Relaxed structures: Hf3TiC4

In Hf3TiC4, one C atom in 16 (next to 4 Hf and 2 Ti) was replaced by B, N or Si. All runs used one cell of 32 atoms, in which the atoms and the lattice relaxed.

Hf3TiC4 (Pm-3m), relaxed in r2SCAN (VASP):
{"group": "Pm-3m", "cell": {"a": 4.572}, "sites": [["C", "1b", 0.5, 0.5, 0.5], ["C", "3d", 0, 0, 0.5], ["Hf", "3c", 0, 0.5, 0.5], ["Ti", "1a", 0, 0, 0]]}

B substituting for C (next to 4 Hf and 2 Ti) in Hf3TiC4 (Pm-3m), 1 in 16, relaxed in r2SCAN (VASP):
{"group": "I4/mmm", "cell": {"a": 9.169, "c": 9.155}, "sites": [["B", "2a", 0, 0, 0], ["C", "2b", 0, 0, 0.5], ["C", "4c", 0, 0.5, 0], ["C", "8h", 0.2493, 0.2493, 0.5], ["C", "16n", 0, 0.2509, 0.2502], ["Hf", "8f", 0.25, 0.25, 0.25], ["Hf", "8i", 0, 0.2544, 0], ["Hf", "8j", 0, 0.2494, 0.5], ["Ti", "4d", 0, 0.5, 0.25], ["Ti", "4e", 0, 0, 0.2526]]}

B substituting for C (next to 4 Hf and 2 Ti) in Hf3TiC4 (Pm-3m), 1 in 16, relaxed in PBEsol (Quantum ESPRESSO):
{"group": "I4/mmm", "cell": {"a": 9.111, "c": 9.099}, "sites": [["B", "2a", 0, 0, 0], ["C", "2b", 0, 0, 0.5], ["C", "4c", 0, 0.5, 0], ["C", "8h", 0.2495, 0.2495, 0.5], ["C", "16n", 0, 0.2507, 0.2502], ["Hf", "8f", 0.25, 0.25, 0.25], ["Hf", "8i", 0, 0.2546, 0], ["Hf", "8j", 0, 0.2495, 0.5], ["Ti", "4d", 0, 0.5, 0.25], ["Ti", "4e", 0, 0, 0.2535]]}

N substituting for C (next to 4 Hf and 2 Ti) in Hf3TiC4 (Pm-3m), 1 in 16, relaxed in r2SCAN (VASP):
{"group": "I4/mmm", "cell": {"a": 9.124, "c": 9.151}, "sites": [["C", "2b", 0, 0, 0.5], ["C", "4c", 0, 0.5, 0], ["C", "8h", 0.2488, 0.2488, 0], ["C", "16n", 0, 0.249, 0.2502], ["Hf", "8f", 0.25, 0.25, 0.25], ["Hf", "8i", 0, 0.2485, 0], ["Hf", "8j", 0, 0.2514, 0.5], ["N", "2a", 0, 0, 0], ["Ti", "4d", 0, 0.5, 0.25], ["Ti", "4e", 0, 0, 0.256]]}

N substituting for C (next to 4 Hf and 2 Ti) in Hf3TiC4 (Pm-3m), 1 in 16, relaxed in PBEsol (Quantum ESPRESSO):
{"group": "I4/mmm", "cell": {"a": 9.07, "c": 9.095}, "sites": [["C", "2b", 0, 0, 0.5], ["C", "4c", 0, 0.5, 0], ["C", "8h", 0.2491, 0.2491, 0], ["C", "16n", 0, 0.2491, 0.2501], ["Hf", "8f", 0.25, 0.25, 0.25], ["Hf", "8i", 0, 0.2484, 0], ["Hf", "8j", 0, 0.2512, 0.5], ["N", "2a", 0, 0, 0], ["Ti", "4d", 0, 0.5, 0.25], ["Ti", "4e", 0, 0, 0.2552]]}

Si substituting for C (next to 4 Hf and 2 Ti) in Hf3TiC4 (Pm-3m), 1 in 16, relaxed in r2SCAN (VASP):
{"group": "I4/mmm", "cell": {"a": 9.256, "c": 9.195}, "sites": [["C", "2b", 0, 0, 0.5], ["C", "4c", 0, 0.5, 0], ["C", "8h", 0.2486, 0.2486, 0.5], ["C", "16n", 0, 0.252, 0.251], ["Hf", "8f", 0.25, 0.25, 0.25], ["Hf", "8i", 0, 0.2655, 0], ["Hf", "8j", 0, 0.2491, 0.5], ["Si", "2a", 0, 0, 0], ["Ti", "4d", 0, 0.5, 0.25], ["Ti", "4e", 0, 0, 0.2642]]}

Si substituting for C (next to 4 Hf and 2 Ti) in Hf3TiC4 (Pm-3m), 1 in 16, relaxed in PBEsol (Quantum ESPRESSO):
{"group": "I4/mmm", "cell": {"a": 9.196, "c": 9.139}, "sites": [["C", "2b", 0, 0, 0.5], ["C", "4c", 0, 0.5, 0], ["C", "8h", 0.249, 0.249, 0.5], ["C", "16n", 0, 0.2517, 0.2508], ["Hf", "8f", 0.25, 0.25, 0.25], ["Hf", "8i", 0, 0.2657, 0], ["Hf", "8j", 0, 0.2491, 0.5], ["Si", "2a", 0, 0, 0], ["Ti", "4d", 0, 0.5, 0.25], ["Ti", "4e", 0, 0, 0.2648]]}
